Computed properties of W2TiMoSe8 (P3m1)

This crystal was modelled from W2TiMoTe8 (P3m1; itself made from MoTe2 by substitution) by replacing Te by Se.

How was it computed?
The geometry is from r2SCAN+rVV10 (VASP, 450 eV cutoff) under symmetry constraints. Single-point runs followed with the hybrid HSE06 (VASP). Values from rev-vdW-DF2 (Quantum ESPRESSO) follow a separate relaxation.

Computing times, on virtual CPUs of a shared Intel Xeon server
Method | k-points | One run
r2SCAN+rVV10 (VASP) | 10×10×1 | not given
rev-vdW-DF2 (Quantum ESPRESSO) | 10×10×1 | 4.9 min on 8 CPUs
SCAN+rVV10 (VASP) | 10×10×1 | not given
r2SCAN (VASP) | 10×10×1 | not given
HSE12s (VASP) | 5×5×1 | not given
HSE06 (VASP) | 5×5×1 | not given
One run is the wall time to compute the 12-atom cell from scratch, at fixed geometry with those k-points, plus any analysis of its bands, orbitals and charges, which differs between methods.

Spin-orbit coupling is left out of the properties listed below, though the crystal holds W. A review of the runs doubts the band gap from HSE06 (VASP) and HSE12s (VASP), as the smearing may have much effect on the result.

Where are the atoms?
data_W2TiMoSe8
_symmetry_space_group_name_H-M 'P3m1'
_symmetry_Int_Tables_number 156
_cell_length_a 3.347
_cell_length_b 3.347
_cell_length_c 26.097
_cell_angle_alpha 90
_cell_angle_beta 90
_cell_angle_gamma 120
loop_
_atom_site_label
_atom_site_fract_x
_atom_site_fract_y
_atom_site_fract_z
Ti1 0.6667 0.3333 0.3748
Mo1 0.3333 0.6667 0.125
Se1 0.3333 0.6667 0.312
Se2 0.6667 0.3333 0.062
Se3 0.6667 0.3333 0.1882
Se4 0.3333 0.6667 0.4376
Se5 0.3333 0.6667 0.8119
Se6 0.6667 0.3333 0.5616
Se7 0.6667 0.3333 0.6882
Se8 0.3333 0.6667 0.9385
W1 0.3333 0.6667 0.6249
W2 0.6667 0.3333 0.8752

What does the calculation predict?
Property | Method and value
Band gap (eV) | r2SCAN+rVV10 gives 0.00, HSE06 gives 0.15, rev-vdW-DF2 gives 0.00
Formation energy (eV/atom) | r2SCAN+rVV10 gives −0.771, rev-vdW-DF2 gives −0.694
Volume per atom (Å³) | r2SCAN+rVV10 gives 21.10, rev-vdW-DF2 gives 20.91

It has no band gap in r2SCAN+rVV10.